Crystal record: Ca2SO (Pmma)

Ca2SO was derived from BaO (P63/mmc) by replacing 50% of the O by S in an ordered pattern, then rearranging the S and O atoms into a pattern of space group P2/m, then replacing Ba by Ca.

Method
VASP relaxed the cell in r2SCAN, with PBE PAW potentials (O, S, Ca_sv), a 520 eV cutoff, Gaussian smearing of 0.1 eV. That geometry also served for the hybrid HSE06 (VASP). A copy was also relaxed with PBEsol (ABINIT).

Computing times, on virtual CPUs of a shared Intel Xeon server
Method | k-points | One run
r2SCAN (VASP) | 7×11×7 | not given
PBEsol (ABINIT) | 7×11×7 | 14 min on 16 CPUs
Hartree-Fock (VASP) | 4×6×4 | not given
HSE06 (VASP) | 4×6×4 | not given
One run is the wall time to compute the 8-atom cell from scratch, at fixed geometry with those k-points, plus any analysis of its bands, orbitals and charges, which differs between methods.

A machine-learned potential finds that this structure, once disturbed, distorts and gains at least 189 meV per atom. The formation energy's elemental references include the S8 molecule.

Structure
The crystal is orthorhombic (Pmma). Its primitive cell in extended XYZ format, in Å:
8
Lattice="0 0 -6.4116 1.8214 3.1548 0 5.4712 -3.1588 0" pbc="T T T"
S 0 0 0
S 0 0 -3.206
O 3.646 -0.002 0
O 3.646 -0.002 -3.206
Ca 5.259 -0.933 -4.809
Ca 1.948 -1.125 -4.809
Ca 2.034 0.929 -1.603
Ca 3.523 -2.034 -1.603

Properties
Method | Band gap (eV) | Formation energy (eV/atom) | Volume per atom (Å³) | Harmonic-mean electron mass (m_e)
r2SCAN | 1.44 | −2.527 | 18.44 | 0.571
HSE06 | 2.05 | n/a | n/a | n/a
PBEsol | 0.89 | −2.345 | 17.81 | n/a

In r2SCAN the gap is direct; the valence edge is mainly S p; the conduction edge is mainly Ca d. Hartree-Fock typically makes a semiconductor's gap 5.9 eV too wide. Hartree-Fock in the program VASP disagrees on the band gap, giving 8.24 eV.

Stability
At 0 K, local-orbital WC in the program SIESTA finds no imaginary vibration at the zone centre, though the machine-learned potential MACE-MPA-0 finds it unstable, with imaginary vibration at the zone centre (down to 57i cm⁻¹).